Relaxed structures: ScSbSe

Films of ScSbSe with (110) faces were cut to different thicknesses. Each has the bulk's composition, and bare surfaces. Indices refer to the conventional cell of the ordered crystal (P4/nmm). The in-plane lattice was held at the bulk's, and all atoms relaxed.

ScSbSe (P4/nmm), relaxed in PBEsol:
{"group": "P4/nmm", "origin": 2, "cell": {"a": 3.787, "c": 9.7}, "sites": [["Sb", "2c", 0.25, 0.25, 0.5636], ["Sc", "2c", 0.25, 0.25, 0.8742], ["Se", "2c", 0.25, 0.25, 0.152]]}

ScSbSe (P4/nmm), relaxed in r2SCAN+rVV10:
{"group": "P4/nmm", "origin": 2, "cell": {"a": 3.84, "c": 9.763}, "sites": [["Sb", "2c", 0.25, 0.25, 0.5591], ["Sc", "2c", 0.25, 0.25, 0.8677], ["Se", "2c", 0.25, 0.25, 0.146]]}

The (110) surface of ScSbSe (P4/nmm), 5.4 Å film, relaxed in r2SCAN:
12
Lattice="9.8299 0 0 0 5.4561 0 0 0 15.6782" pbc="T T F"
Se 8.489 1.364 6.305
Se 1.341 4.092 6.305
Sb 4.337 1.364 6.536
Sb 5.493 4.092 6.536
Sc 1.3 1.364 6.737
Sc 8.53 4.092 6.737
Sc 8.53 1.364 8.941
Sc 1.3 4.092 8.941
Sb 5.493 1.364 9.143
Sb 4.337 4.092 9.143
Se 1.341 1.364 9.373
Se 8.489 4.092 9.373

The (110) surface of ScSbSe (P4/nmm), 5.4 Å film, relaxed in PBEsol:
12
Lattice="9.6999 0 0 0 5.3561 0 0 0 15.6782" pbc="T T F"
Se 8.321 1.339 6.305
Se 1.379 4.017 6.305
Sb 4.238 1.339 6.562
Sb 5.461 4.017 6.562
Sc 1.233 1.339 6.745
Sc 8.467 4.017 6.745
Sc 8.467 1.339 8.933
Sc 1.233 4.017 8.933
Sb 5.461 1.339 9.116
Sb 4.238 4.017 9.116
Se 1.379 1.339 9.373
Se 8.321 4.017 9.373

The (110) surface of ScSbSe (P4/nmm), 5.4 Å film, relaxed in r2SCAN+rVV10:
12
Lattice="9.7639 0 0 0 5.4306 0 0 0 15.6782" pbc="T T F"
Se 8.415 1.358 6.304
Se 1.349 4.073 6.304
Sb 4.303 1.358 6.539
Sb 5.461 4.073 6.539
Sc 1.286 1.358 6.736
Sc 8.478 4.073 6.736
Sc 8.478 1.358 8.942
Sc 1.286 4.073 8.942
Sb 5.461 1.358 9.139
Sb 4.303 4.073 9.139
Se 1.349 1.358 9.375
Se 8.415 4.073 9.375

The (110) surface of ScSbSe (P4/nmm), 8.0 Å film, relaxed in r2SCAN:
18
Lattice="9.8299 0 0 0 5.4561 0 0 0 18.3564" pbc="T T F"
Sb 4.336 1.364 6.303
Sb 5.494 4.092 6.303
Se 8.507 1.364 6.398
Se 1.323 4.092 6.398
Sc 1.36 1.364 6.605
Sc 8.47 4.092 6.605
Se 1.394 1.364 9.178
Sb 5.387 1.364 9.178
Sc 8.444 1.364 9.178
Sc 1.386 4.092 9.178
Sb 4.443 4.092 9.178
Se 8.436 4.092 9.178
Sc 1.36 1.364 11.752
Sc 8.47 4.092 11.752
Se 8.507 1.364 11.958
Se 1.323 4.092 11.958
Sb 4.336 1.364 12.054
Sb 5.494 4.092 12.054

The (110) surface of ScSbSe (P4/nmm), 8.0 Å film, relaxed in PBEsol:
18
Lattice="9.6999 0 0 0 5.3561 0 0 0 18.3564" pbc="T T F"
Sb 4.23 1.339 6.386
Se 8.31 1.339 6.416
Se 1.39 4.017 6.416
Sb 5.47 4.017 6.386
Sc 1.247 1.339 6.64
Sc 8.453 4.017 6.64
Se 1.463 1.339 9.178
Sb 5.388 1.339 9.178
Sc 8.433 1.339 9.178
Sc 1.267 4.017 9.178
Sb 4.312 4.017 9.178
Se 8.237 4.017 9.178
Sc 1.247 1.339 11.716
Sc 8.453 4.017 11.716
Se 8.31 1.339 11.94
Se 1.39 4.017 11.94
Sb 4.23 1.339 11.97
Sb 5.47 4.017 11.97

The (110) surface of ScSbSe (P4/nmm), 8.0 Å film, relaxed in r2SCAN+rVV10:
18
Lattice="9.7639 0 0 0 5.4306 0 0 0 18.3564" pbc="T T F"
Sb 4.303 1.358 6.315
Sb 5.461 4.073 6.315
Se 8.429 1.358 6.402
Se 1.335 4.073 6.402
Sc 1.339 1.358 6.607
Sc 8.425 4.073 6.607
Se 1.402 1.358 9.178
Sb 5.36 1.358 9.178
Sc 8.399 1.358 9.178
Sc 1.365 4.073 9.178
Sb 4.404 4.073 9.178
Se 8.362 4.073 9.178
Sc 1.339 1.358 11.749
Sc 8.425 4.073 11.749
Sb 4.303 1.358 12.041
Se 8.429 1.358 11.954
Se 1.335 4.073 11.954
Sb 5.461 4.073 12.041

The (110) surface of ScSbSe (P4/nmm), 10.7 Å film, relaxed in r2SCAN:
24
Lattice="9.8299 0 0 0 5.4561 0 0 0 21.0347" pbc="T T F"
Sb 4.335 1.364 6.348
Sb 5.495 4.092 6.348
Se 8.488 1.364 6.376
Se 1.342 4.092 6.376
Sc 1.317 1.364 6.676
Sc 8.513 4.092 6.676
Sb 5.463 1.364 9.059
Sc 8.531 1.364 9.123
Sc 1.299 4.092 9.123
Sb 4.367 4.092 9.059
Se 1.454 1.364 9.235
Se 8.376 4.092 9.235
Se 8.376 1.364 11.8
Se 1.454 4.092 11.8
Sc 1.299 1.364 11.912
Sc 8.531 4.092 11.912
Sb 4.367 1.364 11.975
Sb 5.463 4.092 11.975
Sc 8.513 1.364 14.358
Sc 1.317 4.092 14.358
Se 1.342 1.364 14.659
Sb 5.495 1.364 14.687
Sb 4.335 4.092 14.687
Se 8.488 4.092 14.659

The (110) surface of ScSbSe (P4/nmm), 10.7 Å film, relaxed in PBEsol:
24
Lattice="9.6999 0 0 0 5.3561 0 0 0 21.0347" pbc="T T F"
Sb 4.238 1.339 6.421
Se 8.314 1.339 6.416
Se 1.386 4.017 6.416
Sb 5.462 4.017 6.421
Sc 1.248 1.339 6.73
Sc 8.452 4.017 6.73
Sb 5.43 1.339 9.086
Sc 8.476 1.339 9.144
Sc 1.223 4.017 9.144
Sb 4.27 4.017 9.086
Se 1.501 1.339 9.259
Se 8.199 4.017 9.259
Se 8.199 1.339 11.776
Se 1.501 4.017 11.776
Sc 1.223 1.339 11.89
Sb 4.27 1.339 11.948
Sb 5.43 4.017 11.948
Sc 8.476 4.017 11.89
Sc 8.452 1.339 14.305
Sc 1.248 4.017 14.305
Se 1.386 1.339 14.619
Sb 5.462 1.339 14.614
Sb 4.238 4.017 14.614
Se 8.314 4.017 14.619

The (110) surface of ScSbSe (P4/nmm), 10.7 Å film, relaxed in r2SCAN+rVV10:
24
Lattice="9.7639 0 0 0 5.4306 0 0 0 21.0347" pbc="T T F"
Sb 4.303 1.358 6.363
Se 8.414 1.358 6.385
Se 1.35 4.073 6.385
Sb 5.461 4.073 6.363
Sc 1.304 1.358 6.684
Sc 8.46 4.073 6.684
Sb 5.431 1.358 9.069
Sc 8.48 1.358 9.129
Sc 1.284 4.073 9.129
Sb 4.333 4.073 9.069
Se 1.46 1.358 9.239
Se 8.304 4.073 9.239
Se 8.304 1.358 11.796
Se 1.46 4.073 11.796
Sc 1.284 1.358 11.906
Sc 8.48 4.073 11.906
Sb 4.333 1.358 11.966
Sb 5.431 4.073 11.966
Sc 8.46 1.358 14.351
Sc 1.304 4.073 14.351
Se 1.35 1.358 14.65
Se 8.414 4.073 14.65
Sb 5.461 1.358 14.671
Sb 4.303 4.073 14.671

The (110) surface of ScSbSe (P4/nmm), 13.4 Å film, relaxed in r2SCAN:
30
Lattice="9.8299 0 0 0 5.4561 0 0 0 23.7129" pbc="T T F"
Sb 4.341 1.364 6.177
Sb 5.489 4.092 6.177
Se 8.503 1.364 6.371
Se 1.327 4.092 6.371
Sc 1.343 1.364 6.621
Sc 8.487 4.092 6.621
Sb 5.447 1.364 9
Sb 4.383 4.092 9
Sc 8.506 1.364 9.134
Sc 1.324 4.092 9.134
Se 1.429 1.364 9.195
Se 8.401 4.092 9.195
Sc 1.31 1.364 11.856
Sb 4.361 1.364 11.856
Se 8.397 1.364 11.856
Se 1.433 4.092 11.856
Sb 5.469 4.092 11.856
Sc 8.52 4.092 11.856
Se 1.429 1.364 14.518
Se 8.401 4.092 14.518
Sc 8.506 1.364 14.578
Sc 1.324 4.092 14.578
Sb 5.447 1.364 14.713
Sb 4.383 4.092 14.713
Sc 1.343 1.364 17.091
Sc 8.487 4.092 17.091
Se 8.503 1.364 17.342
Se 1.327 4.092 17.342
Sb 4.341 1.364 17.536
Sb 5.489 4.092 17.536

The (110) surface of ScSbSe (P4/nmm), 13.4 Å film, relaxed in PBEsol:
30
Lattice="9.6999 0 0 0 5.3561 0 0 0 23.7129" pbc="T T F"
Sb 4.246 1.339 6.302
Sb 5.454 4.017 6.302
Se 8.324 1.339 6.444
Se 1.376 4.017 6.444
Sc 1.267 1.339 6.705
Sc 8.433 4.017 6.705
Sb 5.42 1.339 9.056
Sb 4.28 4.017 9.056
Se 1.481 1.339 9.241
Sc 8.458 1.339 9.197
Sc 1.242 4.017 9.197
Se 8.219 4.017 9.241
Sc 1.215 1.339 11.856
Sb 4.256 1.339 11.856
Se 8.196 1.339 11.856
Se 1.504 4.017 11.856
Sb 5.444 4.017 11.856
Sc 8.485 4.017 11.856
Se 1.481 1.339 14.472
Sc 8.458 1.339 14.516
Sc 1.242 4.017 14.516
Se 8.219 4.017 14.472
Sb 5.42 1.339 14.657
Sb 4.28 4.017 14.657
Sc 1.267 1.339 17.008
Sc 8.433 4.017 17.008
Se 8.324 1.339 17.269
Se 1.376 4.017 17.269
Sb 4.246 1.339 17.411
Sb 5.454 4.017 17.411

The (110) surface of ScSbSe (P4/nmm), 13.4 Å film, relaxed in r2SCAN+rVV10:
30
Lattice="9.7639 0 0 0 5.4306 0 0 0 23.7129" pbc="T T F"
Sb 4.309 1.358 6.201
Sb 5.455 4.073 6.201
Se 8.427 1.358 6.387
Se 1.337 4.073 6.387
Sc 1.328 1.358 6.634
Sc 8.436 4.073 6.634
Sb 5.415 1.358 9.017
Sb 4.349 4.073 9.017
Se 1.436 1.358 9.203
Sc 8.453 1.358 9.151
Sc 1.31 4.073 9.151
Se 8.328 4.073 9.203
Sc 1.292 1.358 11.856
Sb 4.326 1.358 11.856
Se 8.319 1.358 11.856
Se 1.444 4.073 11.856
Sb 5.438 4.073 11.856
Sc 8.472 4.073 11.856
Se 1.436 1.358 14.51
Se 8.328 4.073 14.51
Sc 8.453 1.358 14.562
Sc 1.31 4.073 14.562
Sb 5.415 1.358 14.696
Sb 4.349 4.073 14.696
Sc 1.328 1.358 17.078
Sc 8.436 4.073 17.078
Se 8.427 1.358 17.325
Se 1.337 4.073 17.325
Sb 4.309 1.358 17.512
Sb 5.455 4.073 17.512
